PdAg7 (Fm-3m)

This crystal was modelled from PdZn7 (Fm-3m) by replacing Zn by Ag.

How was it computed?
Structure relaxed by r2SCAN in our DFT code. Relaxed separately: the hybrid HSE06 (our DFT code) and PBEsol (our DFT code).

Computing times, on virtual CPUs of a shared AMD EPYC server
Method | k-points | One run
r2SCAN (our DFT code) | 9×9×9 | 43 s on 1 CPU
PBEsol (our DFT code) | 9×9×9 | 21 s on 1 CPU
TPSS (VASP) | 9×9×9 | not given
HSE06 (our DFT code) | 7×7×7 | 36 s on 8 CPUs
PBEsol+DMFT (w2dynamics) | 12×12×12 | not given
One run is the wall time to compute the 8-atom cell from scratch, at fixed geometry with those k-points, plus any analysis of its bands, orbitals and charges, which differs between methods. DMFT's k-points and times are for primitive cells, which can have fewer atoms, and one run covers its bands and all the iterations of its loop.

The resistivity is only the part that phonons cause in a perfect, ordered crystal, by the Boltzmann equation with harmonic phonons and no thermal expansion. In tests, half of 74 compounds measured 1.1 to 2 times r2SCAN's value, or 1.2 to 2.1 times PBEsol's, in part from their defects. A quarter measured more, carbides often several times as much, and a few about a third less than was computed. HSE06 tends to make a metal's bands too wide and its moments too large, so a GGA is often nearer to measurement. The density of states is a broadened average over interpolated bands, and can be 20% or more from the value at the Fermi level itself.

What does the calculation predict?
Property | Method and value
Formation energy (eV/atom) | r2SCAN gives −0.041, HSE06 gives −0.052, PBEsol gives −0.029
Volume per atom (Å³) | r2SCAN gives 16.91, HSE06 gives 17.29, PBEsol gives 16.32
Resistivity from phonons at 300 K (mean over directions), in μΩ cm | r2SCAN gives 2.19, PBEsol gives 2.05
Bulk modulus (GPa) | PBEsol gives 129
Density of states at E_F (states/eV per atom) | r2SCAN gives 0.23, HSE06 gives 0.20, PBEsol gives 0.24

It has no band gap in r2SCAN, and the states at the Fermi level are mainly Ag s and Ag p. It has none in HSE06 either. Dynamical mean-field theory (PBEsol+DMFT in w2dynamics; U = 5.1 eV and J = 0.7 eV on Pd d) describes the paramagnet at 600 K. Such results depend on U and J. The paramagnet is a Fermi liquid. It has a mass enhancement of 1.0 and no large unscreened d moment.

What is known of its stability?
At 0 K, r2SCAN finds no imaginary vibration in a supercell of 64 atoms.

Where are the atoms?
{"space_group": "Fm-3m (No. 225)", "abc_angstrom": [8.149, 8.149, 8.149], "angles": [90, 90, 90], "sites": [["Ag", "4b", 0, 0, 0.5], ["Ag", "24d", 0, 0.25, 0.25], ["Pd", "4a", 0, 0, 0]]}